Monoclinic Bi2Sb6SeS5Te6 from first principles

This crystal was derived from BiSb3Se3Te3 (R3m; itself made from BiSb3Te6 by substitution) by replacing 83.3% of the Se by S in an ordered pattern.

The geometry is from PBE+D3(BJ) (VASP, 450 eV cutoff) under symmetry constraints. Single-point runs followed with the hybrid HSE06@PBE (GPAW).

Computing times, on virtual CPUs of a shared server
Method | k-points | One run
PBE+D3(BJ) (VASP) | 6×3×1 | not given
r2SCAN+D4 (VASP) | 6×3×1 | not given
HSE06@PBE (GPAW) | 3×2×1 | 2.8 min on 6 CPUs
One run is the wall time to compute the 20-atom cell from scratch, at fixed geometry with those k-points, plus any analysis of its bands, orbitals and charges, which differs between methods.

The HSE06@PBE k-mesh misses a band edge, which was reached by a step of 0.08 eV along the PBE+D3(BJ) bands. Spin-orbit coupling is left out of the properties listed below, though the crystal holds Bi and Te. The formation energy's elemental references include the S8 molecule.

The crystal is monoclinic (Pm). Its primitive cell in extended XYZ format, in Å:
20
Lattice="3.5625 2.0568 0.0017 -3.5667 6.1777 -0.0027 1.1809 -2.0615 19.1379" pbc="T T T"
S -1.182 6.157 3.609
S -1.196 2.068 3.613
S -0.004 4.115 6.177
S -1.195 6.176 9.358
S -1.199 2.07 9.385
Se -0.01 0.012 6.005
Sb -0.003 -0.01 17.404
Sb -0.008 4.113 17.393
Sb -2.37 4.103 2.338
Sb 1.188 2.054 2.336
Sb -0.007 0.003 11.02
Sb -0.012 4.126 11.022
Te -2.391 4.13 12.807
Te 1.177 2.064 12.805
Te 2.374 -0.012 15.601
Te -1.188 2.045 15.605
Te 0.003 -0.005 0.309
Te 0.003 4.107 0.301
Bi -2.375 4.107 7.564
Bi 1.168 2.085 7.571

At 0 K, the machine-learned potential MACE-MPA-0+D3(BJ) finds no imaginary vibration in a supercell of 40 atoms.

Property | Method and value
Band gap (eV) | PBE+D3(BJ) gives 0.54, HSE06@PBE gives 0.86
Formation energy (eV/atom) | PBE+D3(BJ) gives −0.247
Volume per atom (Å³) | PBE+D3(BJ) gives 28.08

In PBE+D3(BJ) the gap is nearly direct in this ordered cell.